Relaxed structures: ScHf2NiCu2Al3

Films of ScHf2NiCu2Al3 with (010) faces were cut to different thicknesses. Each has the bulk's composition, and bare surfaces. Indices refer to the conventional cell of the ordered crystal (Amm2). On the hexagonal axes of the simpler crystal in which Sc and Hf aren't told apart, (010) is of the type {10-10}. The in-plane lattice was held at the bulk's, and all atoms relaxed.

ScHf2NiCu2Al3 (Amm2), relaxed in PBEsol:
{"group": "Amm2", "cell": {"a": 3.925, "b": 11.161, "c": 6.469}, "sites": [["Al", "2b", 0.5, 0, 0.3455], ["Al", "4e", 0.5, 0.122, 0.7095], ["Cu", "4e", 0.5, 0.1674, 0.0892], ["Hf", "4d", 0, 0.2055, 0.3824], ["Ni", "2a", 0, 0, 0.5857], ["Sc", "2a", 0, 0, 0.0001]]}

The (010) surface of ScHf2NiCu2Al3 (Amm2), 5.6 Å film, relaxed in r2SCAN:
9
Lattice="6.4895 0 0 0 3.9641 0 0 0 17.5779" pbc="T T F"
Hf 0.733 0 6.67
Cu 2.646 1.982 7.008
Al 5.128 1.982 7.35
Sc 3.341 0 8.789
Ni 5.98 0 8.789
Al 0.962 1.982 8.789
Al 5.128 1.982 10.228
Cu 2.646 1.982 10.57
Hf 0.733 0 10.908

The (010) surface of ScHf2NiCu2Al3 (Amm2), 5.6 Å film, relaxed in PBEsol:
9
Lattice="6.4687 0 0 0 3.9248 0 0 0 17.5779" pbc="T T F"
Hf 0.747 0 6.675
Cu 2.637 1.962 6.998
Al 5.106 1.962 7.343
Sc 3.314 0 8.789
Ni 5.951 0 8.789
Al 0.966 1.962 8.789
Al 5.106 1.962 10.235
Cu 2.637 1.962 10.58
Hf 0.747 0 10.903

The (010) surface of ScHf2NiCu2Al3 (Amm2), 11.1 Å film, relaxed in r2SCAN:
18
Lattice="6.4895 0 0 0 3.9641 0 0 0 23.1457" pbc="T T F"
Hf 0.665 0 6.691
Cu 2.613 1.982 6.984
Al 5.12 1.982 7.354
Sc 3.294 0 8.758
Ni 5.962 0 8.817
Al 0.992 1.982 8.844
Al 5.144 1.982 10.145
Cu 2.703 1.982 10.631
Hf 0.804 0 11.107
Hf 4.048 0 12.038
Cu 5.948 1.982 12.515
Al 1.899 1.982 13.001
Ni 2.718 0 14.328
Al 4.237 1.982 14.302
Sc 0.049 0 14.387
Al 1.875 1.982 15.792
Cu 5.858 1.982 16.161
Hf 3.909 0 16.454

The (010) surface of ScHf2NiCu2Al3 (Amm2), 11.1 Å film, relaxed in PBEsol:
18
Lattice="6.4687 0 0 0 3.9248 0 0 0 23.1457" pbc="T T F"
Hf 0.683 0 6.694
Cu 2.609 1.962 6.981
Al 5.101 1.962 7.348
Sc 3.281 0 8.76
Ni 5.938 0 8.819
Al 0.996 1.962 8.847
Al 5.12 1.962 10.149
Cu 2.69 1.962 10.635
Hf 0.79 0 11.102
Hf 4.024 0 12.043
Cu 5.925 1.962 12.511
Al 1.886 1.962 12.997
Ni 2.703 0 14.326
Al 4.231 1.962 14.299
Sc 0.047 0 14.386
Al 1.867 1.962 15.797
Cu 5.843 1.962 16.165
Hf 3.918 0 16.452

The (010) surface of ScHf2NiCu2Al3 (Amm2), 16.7 Å film, relaxed in r2SCAN:
27
Lattice="6.4895 0 0 0 3.9641 0 0 0 28.7134" pbc="T T F"
Hf 0.654 0 6.688
Cu 2.598 1.982 6.98
Al 5.106 1.982 7.354
Sc 3.275 0 8.759
Ni 5.947 0 8.813
Al 0.978 1.982 8.844
Al 5.124 1.982 10.142
Cu 2.687 1.982 10.633
Hf 0.793 0 11.103
Hf 4.037 0 12.065
Cu 5.947 1.982 12.504
Al 1.927 1.982 12.996
Sc 0.024 0 14.357
Ni 2.707 0 14.357
Al 4.263 1.982 14.357
Al 1.927 1.982 15.718
Cu 5.947 1.982 16.209
Hf 4.037 0 16.648
Hf 0.793 0 17.61
Cu 2.687 1.982 18.08
Al 5.124 1.982 18.571
Ni 5.947 0 19.9
Al 0.978 1.982 19.869
Sc 3.275 0 19.955
Al 5.106 1.982 21.36
Cu 2.598 1.982 21.734
Hf 0.654 0 22.025

The (010) surface of ScHf2NiCu2Al3 (Amm2), 16.7 Å film, relaxed in PBEsol:
27
Lattice="6.4687 0 0 0 3.9248 0 0 0 28.7134" pbc="T T F"
Hf 0.673 0 6.694
Cu 2.596 1.962 6.979
Al 5.09 1.962 7.354
Sc 3.264 0 8.763
Ni 5.926 0 8.82
Al 0.985 1.962 8.851
Al 5.103 1.962 10.151
Cu 2.677 1.962 10.641
Hf 0.783 0 11.103
Hf 4.016 0 12.071
Cu 5.923 1.962 12.507
Al 1.91 1.962 12.994
Sc 0.022 0 14.357
Ni 2.694 0 14.357
Al 4.253 1.962 14.357
Al 1.91 1.962 15.72
Cu 5.923 1.962 16.206
Hf 4.016 0 16.642
Hf 0.783 0 17.611
Cu 2.677 1.962 18.072
Al 5.103 1.962 18.562
Ni 5.926 0 19.893
Al 0.985 1.962 19.863
Sc 3.264 0 19.95
Al 5.09 1.962 21.359
Cu 2.596 1.962 21.734
Hf 0.673 0 22.019

The (010) surface of ScHf2NiCu2Al3 (Amm2), 22.3 Å film, relaxed in r2SCAN:
36
Lattice="6.4895 0 0 0 3.9641 0 0 0 34.2812" pbc="T T F"
Hf 0.648 0 6.678
Cu 2.589 1.982 6.968
Al 5.097 1.982 7.344
Sc 3.266 0 8.747
Ni 5.939 0 8.803
Al 0.97 1.982 8.835
Al 5.115 1.982 10.13
Cu 2.679 1.982 10.626
Hf 0.784 0 11.093
Hf 4.03 0 12.054
Cu 5.94 1.982 12.49
Al 1.921 1.982 12.991
Sc 0.017 0 14.349
Ni 2.707 0 14.35
Al 4.258 1.982 14.351
Al 1.912 1.982 15.711
Cu 5.934 1.982 16.212
Hf 4.033 0 16.642
Hf 0.788 0 17.639
Cu 2.69 1.982 18.069
Al 5.157 1.982 18.57
Sc 3.261 0 19.932
Ni 5.952 0 19.932
Al 1.013 1.982 19.93
Al 5.166 1.982 21.29
Cu 2.695 1.982 21.791
Hf 0.785 0 22.227
Hf 4.029 0 23.188
Cu 5.924 1.982 23.655
Al 1.871 1.982 24.151
Al 4.215 1.982 25.447
Sc 0.022 0 25.534
Ni 2.694 0 25.478
Al 1.853 1.982 26.937
Cu 5.834 1.982 27.313
Hf 3.893 0 27.603

The (010) surface of ScHf2NiCu2Al3 (Amm2), 22.3 Å film, relaxed in PBEsol:
36
Lattice="6.4687 0 0 0 3.9248 0 0 0 34.2812" pbc="T T F"
Hf 0.668 0 6.688
Cu 2.589 1.962 6.973
Al 5.082 1.962 7.347
Sc 3.257 0 8.755
Ni 5.919 0 8.812
Al 0.978 1.962 8.845
Al 5.096 1.962 10.143
Cu 2.67 1.962 10.638
Hf 0.775 0 11.096
Hf 4.011 0 12.064
Cu 5.917 1.962 12.496
Al 1.906 1.962 12.993
Sc 0.016 0 14.353
Ni 2.695 0 14.354
Al 4.251 1.962 14.355
Al 1.897 1.962 15.718
Cu 5.912 1.962 16.214
Hf 4.014 0 16.641
Hf 0.78 0 17.64
Cu 2.678 1.962 18.068
Al 5.132 1.962 18.563
Sc 3.251 0 19.928
Ni 5.93 0 19.927
Al 1.016 1.962 19.926
Al 5.141 1.962 21.288
Cu 2.683 1.962 21.785
Hf 0.777 0 22.218
Hf 4.01 0 23.185
Cu 5.904 1.962 23.643
Al 1.861 1.962 24.139
Al 4.213 1.962 25.436
Sc 0.023 0 25.526
Ni 2.684 0 25.469
Al 1.848 1.962 26.934
Cu 5.823 1.962 27.309
Hf 3.902 0 27.593
